Relaxed structures: Ba3Y4O9

In Ba3Y4O9, one Y atom in 8 (site 2 of 4) was replaced by Pt or Au. All runs used one cell of 32 atoms, in which the atoms and the lattice relaxed.

Ba3Y4O9 (R3), relaxed in r2SCAN:
{"group": "R3", "cell": {"a": 6.096, "c": 25.443}, "sites": [["Ba", "3a", 0, 0, 0.0006], ["Ba", "3a", 0, 0, 0.4206], ["Ba", "3a", 0, 0, 0.8344], ["O", "9b", 0.001, 0.4361, 0.4174], ["O", "9b", 0.0128, 0.5657, 0.8605], ["O", "9b", 0.1084, 0.7603, 0.3063], ["Y", "3a", 0, 0, 0.1353], ["Y", "3a", 0, 0, 0.2608], ["Y", "3a", 0, 0, 0.5739], ["Y", "3a", 0, 0, 0.6991]]}

Pt substituting for Y (site 2 of 4) in Ba3Y4O9 (R3), 1 in 8, spin-polarized, relaxed in r2SCAN (doubtful: the result may have an error that comes from the set-up or the analysis):
32
Lattice="6.1492 -0.0399 -0.0271 -3.1092 5.2725 0.0263 -3.1387 -1.6897 16.8369" pbc="T T T"
Y 3.115 1.721 0.823
O 1.789 0.493 2.127
O 4.833 1.179 2.134
O 2.707 3.468 2.13
Ba 0.055 3.503 2.357
Y 0.079 -0.026 3.384
Ba 3.186 1.725 4.325
O 1.227 4.606 4.718
O 0.4 1.773 4.83
O -2.089 4.13 5.04
Pt 0.687 3.281 6.066
Y -0.013 -0.067 6.6
O 4.067 -0.554 7.425
O 0.211 1.985 7.541
O -2.196 4.294 8.312
Ba 2.904 1.807 8.403
Y -0.236 3.578 9.15
O 1.574 2.896 10.417
O 2.718 -0.036 10.538
O -1.416 2.288 10.482
Ba -0.043 -0.006 10.673
Y -3.146 1.805 11.812
Ba -0.062 3.509 12.609
O -2.833 3.528 13.25
O -1.827 0.706 13.311
O 1.371 1.229 13.268
Y -0.053 0.053 14.475
Y -3.127 1.808 15.011
O 0.404 -1.616 16.102
O 1.202 1.24 16.123
O -1.713 0.534 16.157
Ba -6.218 3.577 16.858

Pt substituting for Y (site 2 of 4) in Ba3Y4O9 (R3), 1 in 8, spin-polarized, relaxed in PBEsol (doubtful: the result may have an error that comes from the set-up or the analysis):
32
Lattice="6.0968 -0.0344 -0.0296 -3.0782 5.2303 0.031 -3.1208 -1.6686 16.7217" pbc="T T T"
Ba -3.044 5.222 0.03
Y 3.093 1.709 0.813
O 1.791 0.473 2.113
O 4.802 1.188 2.123
O 2.674 3.443 2.117
Ba 0.064 3.47 2.376
Y 0.085 -0.021 3.362
Ba 3.156 1.712 4.294
O 1.237 4.572 4.687
O 0.42 1.74 4.803
O -2.074 4.062 5.01
Pt 0.68 3.266 6.039
Y -0.027 -0.067 6.549
O 3.996 -0.493 7.359
O 0.216 1.97 7.492
O -2.205 4.254 8.272
Ba 2.872 1.808 8.352
Y -0.239 3.566 9.082
O 1.56 2.907 10.346
O -1.401 2.265 10.403
O 2.664 -0.02 10.462
Ba -0.048 0.002 10.597
Y -3.124 1.803 11.733
Ba -0.065 3.498 12.517
O -1.835 0.682 13.219
O 1.343 1.263 13.177
O -2.777 3.511 13.157
Y -0.057 0.064 14.371
Y -3.105 1.802 14.911
O 0.418 -1.59 15.984
O -1.71 0.519 16.043
O 1.175 1.257 16.009

Pt substituting for Y (site 2 of 4) in Ba3Y4O9 (R3), 1 in 8, spin-polarized, relaxed in HSE06 (doubtful: the result may have an error that comes from the set-up or the analysis):
32
Lattice="6.1507 -0.0377 -0.0099 -3.1081 5.2555 0.0094 -3.0933 -1.7123 16.8235" pbc="T T T"
Ba -3.091 5.254 0.013
Y 3.1 1.722 0.82
O 1.774 0.493 2.127
O 4.818 1.196 2.146
O 2.677 3.471 2.12
Ba 0.042 3.501 2.381
Y 0.057 -0.018 3.381
Ba 3.171 1.729 4.301
O 1.204 4.61 4.725
O 0.409 1.784 4.823
O -2.122 4.115 5.006
Pt 0.714 3.27 6.053
Y 0.028 -0.077 6.613
O 4.133 -0.595 7.448
O 0.302 1.97 7.528
O -2.14 4.245 8.283
Ba 2.946 1.784 8.426
Y -0.189 3.538 9.147
O 1.625 2.871 10.421
O 2.739 -0.06 10.544
O -1.372 2.239 10.463
Ba 0.008 -0.04 10.669
Y -3.101 1.768 11.807
Ba -0.02 3.469 12.589
O -2.768 3.488 13.231
O -1.796 0.661 13.301
O 1.41 1.221 13.27
Y -0.012 0.028 14.463
Y -3.088 1.775 15.001
O 0.453 -1.63 16.088
O -1.675 0.494 16.133
O 1.231 1.218 16.109

Au substituting for Y (site 2 of 4) in Ba3Y4O9 (R3), 1 in 8, spin-polarized, relaxed in r2SCAN (doubtful: the cell's symmetry or starting geometry may have kept it from a lower structure):
32
Lattice="6.0761 0 0 -3.0381 5.2621 0 -3.0381 -1.754 16.9221" pbc="T T T"
Ba 0 0 -0.001
Y 3.038 1.754 0.826
O 1.723 0.564 2.164
O 4.726 1.21 2.164
O 2.665 3.488 2.164
Ba 0 3.508 2.538
Y 0 0 3.385
Ba 3.038 1.754 4.358
O 0.224 1.713 4.864
O -1.666 4.212 4.864
O 1.443 4.599 4.864
Au 0 3.508 6.176
Y 0 0 6.585
O 4.281 -0.477 7.774
O 0.485 1.793 7.774
O -1.727 3.946 7.774
Ba 3.038 1.754 8.45
Y 0 3.508 9.234
O 2.647 -0.019 10.569
O -1.307 2.302 10.569
O 1.698 2.979 10.569
Ba 0 0 10.783
Y -3.038 1.754 11.865
Ba 0 3.508 12.705
O -1.736 0.62 13.34
O 1.405 1.193 13.34
O -2.708 3.449 13.34
Y 0 0 14.562
Y -3.038 1.754 15.076
O 0.44 -1.662 16.201
O -1.659 0.45 16.201
O 1.219 1.212 16.201

Au substituting for Y (site 2 of 4) in Ba3Y4O9 (R3), 1 in 8, spin-polarized, relaxed in PBEsol (doubtful: the cell's symmetry or starting geometry may have kept it from a lower structure):
32
Lattice="6.0299 0 0 -3.015 5.2221 0 -3.015 -1.7407 16.8195" pbc="T T T"
Ba 0 0 0.009
Y 3.015 1.741 0.819
O 1.725 0.541 2.151
O 4.699 1.223 2.151
O 2.621 3.458 2.151
Ba 0 3.481 2.56
Y 0 0 3.368
Ba 3.015 1.741 4.322
O 0.258 1.697 4.831
O -1.675 4.151 4.831
O 1.417 4.597 4.831
Au 0 3.481 6.152
Y 0 0 6.532
O 4.24 -0.463 7.723
O 0.494 1.782 7.723
O -1.719 3.904 7.723
Ba 3.015 1.741 8.407
Y 0 3.481 9.177
O 2.61 -0.018 10.501
O -1.29 2.269 10.501
O 1.695 2.971 10.501
Ba 0 0 10.726
Y -3.015 1.741 11.796
Ba 0 3.481 12.622
O -1.737 0.593 13.258
O 1.382 1.207 13.258
O -2.661 3.421 13.258
Y 0 0 14.472
Y -3.015 1.741 14.987
O 0.461 -1.644 16.096
O -1.654 0.423 16.096
O 1.194 1.221 16.096
